Crystal record: SrCaAg2O4 (C2/m)

This crystal was derived from SrAgO2 (C2/m) by replacing 50% of the Sr by Ca in an ordered pattern, then rearranging the Ca and Sr atoms into a pattern of space group C2/m.

HSE06: hybrid DFT (VASP), gave the structure
r2SCAN: meta-GGA DFT (VASP), relaxed for itself
SevenNet-0+D3(BJ): machine-learned potential, relaxed for itself

Computing times, on virtual CPUs of a shared Intel Xeon server
Method | k-points | One run
HSE06 (VASP) | 3×3×3 | 27 min on 16 CPUs
r2SCAN (VASP) | 5×4×4 | 3.4 min on 12 CPUs
MGGAC (VASP) | 5×4×4 | 6.9 min on 6 CPUs
SevenNet-0+D3(BJ) | n/a | 1.2 s on 1 CPU
One run is the wall time to compute the 16-atom cell from scratch, at fixed geometry with those k-points, plus any analysis of its bands, orbitals and charges, which differs between methods. Semilocal runs correct the energies, forces and stresses of HSE06 (VASP) for a coarse k-mesh, and a single run's time leaves them out.

The HSE06 k-mesh is coarse, which can put its gap about 0.05 eV off.

The crystal is monoclinic (C2/m). Its primitive cell in POSCAR format:
SrCaAg2O4
1.0
3.5056 4.7498 3.4171
-3.5257 4.8211 3.4464
-3.6206 -4.6152 3.6252
O Ca Sr Ag
8 2 2 4
Direct
0.5121 0.2035 0.2836
0.0121 0.203 0.7841
0.5121 0.7715 0.7156
0.0121 0.772 0.2151
0.418 0.7419 0.1599
0.91 0.7407 0.6507
0.1141 0.2343 0.3484
0.6062 0.2331 0.8393
0.5121 0.9875 0.9996
0.5121 0.4875 0.4996
0.0121 0.9875 0.4996
0.0121 0.4875 0.9996
0.0121 0.9875 0.9996
0.5121 0.9875 0.4996
0.5121 0.4875 0.9996
0.0121 0.4875 0.4996

Band gap (eV): HSE06 gives 1.57, r2SCAN gives 0.45
Formation energy (eV/atom): HSE06 gives −1.478, r2SCAN gives −1.708, SevenNet-0+D3(BJ) gives −1.584
Volume per atom (Å³): HSE06 gives 14.61, r2SCAN gives 14.52, SevenNet-0+D3(BJ) gives 14.40
Bulk modulus (GPa): SevenNet-0+D3(BJ) gives 87

In HSE06 the gap is indirect.

At 0 K, SevenNet-0+D3(BJ) finds no imaginary vibration at the zone centre. In HSE06 another ordering, of space group P-1, lies 16 meV/atom lower.